Relaxed structures: TaRu5Al4

One point defect at a time was put into TaRu5Al4: Al vacancy (site 1 of 2); Ru vacancy (next to 6 Al, 6 Ru and 2 Ta); Al-on-Ru antisite (next to 6 Al, 6 Ru and 2 Ta). The perfect cell has 30 atoms. Its lattice was held, and the atoms relaxed.

TaRu5Al4 (P-1), relaxed in r2SCAN:
{"group": "P-1", "cell": {"a": 4.277, "b": 5.237, "c": 6.739, "alpha": 104.97, "beta": 108.5, "gamma": 90.0}, "sites": [["Al", "2i", 0.2014, 0.2985, 0.403], ["Al", "2i", 0.4007, 0.1042, 0.8017], ["Ru", "1a", 0, 0, 0], ["Ru", "2i", 0.2022, 0.8024, 0.404], ["Ru", "2i", 0.3975, 0.6046, 0.7949], ["Ta", "1c", 0, 0.5, 0]]}

TaRu5Al4 (P-1), relaxed in PBEsol:
{"group": "P-1", "cell": {"a": 4.265, "b": 5.221, "c": 6.721, "alpha": 75.03, "beta": 71.5, "gamma": 90.0}, "sites": [["Al", "2i", 0.2013, 0.2987, 0.5972], ["Al", "2i", 0.4007, 0.1048, 0.1983], ["Ru", "1a", 0, 0, 0], ["Ru", "2i", 0.2022, 0.8026, 0.596], ["Ru", "2i", 0.3974, 0.605, 0.2053], ["Ta", "1c", 0, 0.5, 0]]}

A neutral Al vacancy (site 1 of 2) in TaRu5Al4 (P-1), 30-atom cell, relaxed in r2SCAN:
29
Lattice="1.4233 -4.2769 -5.0397 -4.967 2.1385 -5.0355 6.3904 6.4154 -0.0042" pbc="T T T"
Al 1.435 2.147 -9.565
Ru -0.086 -0.013 -9.124
Ru -2.77 0.003 -8.102
Ta 2.149 4.288 -7.576
Ru 0.687 -2.149 -7.002
Ru 0.681 2.142 -7.042
Al -0.72 4.284 -6.553
Al -0.737 0.024 -6.526
Al 5.646 2.111 -6.541
Ru -2.109 2.18 -6.008
Ru 4.286 4.272 -6.03
Al 2.833 2.129 -5.556
Al 2.85 6.42 -5.576
Ru 1.438 -0.032 -5.051
Ru 1.42 4.274 -5.05
Al 0.016 -2.129 -4.509
Al 0.026 2.116 -4.513
Ru -1.441 -0.001 -4.035
Ru 4.954 2.146 -4.046
Al 3.574 0.01 -3.538
Al -2.811 2.119 -3.507
Al 3.57 4.284 -3.532
Ru 2.175 2.149 -3.029
Ru 2.159 6.407 -3.046
Ta 0.736 0.023 -2.51
Ta 0.676 4.247 -2.526
Ru 5.649 4.283 -1.999
Ru 2.843 4.245 -0.995
Ru 0.02 0.035 -0.016

A neutral Al vacancy (site 1 of 2) in TaRu5Al4 (P-1), 30-atom cell, relaxed in PBEsol:
29
Lattice="1.4193 -4.2649 -5.024 -4.9544 2.1325 -5.0203 6.3737 6.3974 -0.0037" pbc="T T T"
Al 1.428 2.141 -9.533
Ru -0.087 -0.011 -9.096
Ru -2.761 0.002 -8.086
Ta 2.143 4.276 -7.553
Ru 0.689 -2.144 -6.975
Ru 0.677 2.137 -7.018
Al -0.733 0.022 -6.51
Al 5.634 2.107 -6.521
Al -0.72 4.271 -6.53
Ru -2.105 2.175 -5.99
Ru 4.276 4.26 -6.011
Al 2.843 6.404 -5.563
Al 2.825 2.122 -5.54
Ru 1.434 -0.034 -5.036
Ru 1.416 4.264 -5.034
Al 0.018 -2.124 -4.493
Al 0.022 2.112 -4.495
Ru -1.437 -0.001 -4.023
Ru 4.939 2.139 -4.033
Al 3.561 0.009 -3.528
Al -2.804 2.116 -3.499
Al 3.557 4.27 -3.52
Ru 2.168 2.143 -3.015
Ru 2.156 6.389 -3.038
Ta 0.736 0.023 -2.503
Ta 0.675 4.235 -2.517
Ru 5.633 4.27 -1.991
Ru 2.832 4.231 -0.991
Ru 0.022 0.036 -0.016

A neutral Ru vacancy (next to 6 Al, 6 Ru and 2 Ta) in TaRu5Al4 (P-1), 30-atom cell, relaxed in r2SCAN:
29
Lattice="1.4233 -4.2769 -5.0397 -4.967 2.1385 -5.0355 6.3904 6.4154 -0.0042" pbc="T T T"
Al 1.433 2.129 -9.559
Ru -0.012 -0.001 -9.077
Ru -2.803 0.022 -8.086
Ta 2.128 4.279 -7.559
Ru 0.689 2.132 -7.037
Al -0.723 0 -6.562
Al 5.668 2.149 -6.561
Al -0.709 4.27 -6.549
Ru -2.111 2.149 -6.015
Ru 4.286 4.278 -6.039
Al 2.844 2.131 -5.576
Al 2.831 6.427 -5.573
Ru 1.411 0.001 -5.044
Ru 1.432 4.272 -5.027
Al 0.021 -2.138 -4.512
Al 0.001 2.147 -4.526
Ru -1.431 -0.012 -4.055
Ru 4.971 2.148 -4.07
Al 3.582 0.009 -3.521
Al -2.794 2.138 -3.512
Al 3.579 4.265 -3.515
Ru 2.153 2.137 -3.043
Ru 2.17 6.396 -3.04
Ta 0.688 0.028 -2.508
Ta 0.691 4.243 -2.512
Ru 5.648 4.283 -1.993
Ru 2.85 4.268 -0.997
Al 1.396 2.136 -0.52
Ru 0 0.005 -0.01

A neutral Ru vacancy (next to 6 Al, 6 Ru and 2 Ta) in TaRu5Al4 (P-1), 30-atom cell, relaxed in PBEsol:
29
Lattice="1.4193 -4.2649 -5.024 -4.9544 2.1325 -5.0203 6.3737 6.3974 -0.0037" pbc="T T T"
Al 1.429 2.127 -9.526
Ru -0.018 0.006 -9.058
Ru -2.795 0.02 -8.065
Ta 2.103 -0.033 -7.527
Ta 2.119 4.267 -7.537
Ru 0.681 2.125 -7.009
Al -0.712 -0.021 -6.548
Al 5.668 2.161 -6.545
Al -0.709 4.26 -6.534
Ru 4.264 -0.003 -6.018
Ru -2.104 2.139 -5.992
Ru 4.263 4.263 -6.012
Al 2.834 2.127 -5.56
Al 2.823 6.404 -5.558
Ru 1.41 0.01 -5.025
Ru -4.945 2.129 -5.025
Ru 1.42 4.259 -5.01
Al 0.03 -2.135 -4.518
Al -0.007 2.141 -4.493
Ru -1.426 -0.019 -4.052
Ru 4.959 2.144 -4.061
Al 3.569 0.011 -3.508
Al -2.773 2.13 -3.484
Al 3.564 4.254 -3.501
Ru 2.15 2.132 -3.035
Ru 2.165 6.377 -3.028
Ta 0.685 0.027 -2.499
Ru 5.632 4.273 -1.988
Al 1.381 2.132 -0.53

A neutral Al-on-Ru antisite (next to 6 Al, 6 Ru and 2 Ta) in TaRu5Al4 (P-1), 30-atom cell, relaxed in r2SCAN:
30
Lattice="1.4233 -4.2769 -5.0397 -4.967 2.1385 -5.0355 6.3904 6.4154 -0.0042" pbc="T T T"
Al 1.43 2.139 -9.562
Ru -2.795 0.004 -8.085
Ta 2.133 4.276 -7.559
Ru 0.702 2.14 -7.052
Al 0.594 -2.132 -7
Al -0.768 0.094 -6.511
Al 5.608 2.052 -6.518
Al -0.712 4.269 -6.537
Ru 4.369 4.289 -6.072
Ru -2.109 2.162 -6.036
Al 2.848 2.134 -5.561
Al 2.849 6.425 -5.561
Ru 1.386 -4.223 -5.096
Ru 1.406 -0.055 -5.092
Ru 1.455 4.277 -5.043
Al 0.046 2.136 -4.591
Al -0.046 -2.139 -4.403
Ru -1.43 0.051 -3.994
Ru 4.946 2.136 -4.04
Ru -1.404 4.224 -3.987
Al -2.908 2.147 -3.626
Al 3.587 -0.003 -3.542
Al 3.596 4.27 -3.541
Ru 2.128 2.128 -3.041
Ru 2.174 6.424 -3.049
Ta 0.745 -0.038 -2.542
Ta 0.762 4.318 -2.543
Ru 5.649 4.274 -1.971
Ru 2.851 4.242 -0.988
Al 1.474 2.133 -0.489

A neutral Al-on-Ru antisite (next to 6 Al, 6 Ru and 2 Ta) in TaRu5Al4 (P-1), 30-atom cell, relaxed in PBEsol:
30
Lattice="1.4193 -4.2649 -5.024 -4.9544 2.1325 -5.0203 6.3737 6.3974 -0.0037" pbc="T T T"
Al 1.425 2.133 -9.528
Ru -2.786 0.005 -8.062
Ta 2.126 4.264 -7.535
Al 0.592 -2.127 -6.975
Ru 0.697 2.134 -7.028
Al -0.765 0.092 -6.494
Al 5.595 2.048 -6.502
Al -0.709 4.258 -6.52
Ru 4.356 4.275 -6.051
Ru -2.102 2.157 -6.015
Al 2.84 2.129 -5.547
Al 2.842 6.405 -5.547
Ru 1.383 -4.213 -5.078
Ru 1.403 -0.053 -5.075
Ru 1.449 4.265 -5.028
Al 0.046 2.13 -4.57
Al -0.045 -2.133 -4.387
Ru -1.428 0.048 -3.986
Ru 4.933 2.13 -4.03
Ru -1.403 4.215 -3.978
Al -2.899 2.139 -3.609
Al 3.574 0 -3.53
Al 3.582 4.257 -3.529
Ru 2.125 2.123 -3.033
Ru 2.169 6.405 -3.041
Ta 0.743 -0.036 -2.534
Ta 0.758 4.306 -2.535
Ru 5.633 4.262 -1.961
Ru 2.845 4.231 -0.983
Al 1.47 2.128 -0.492
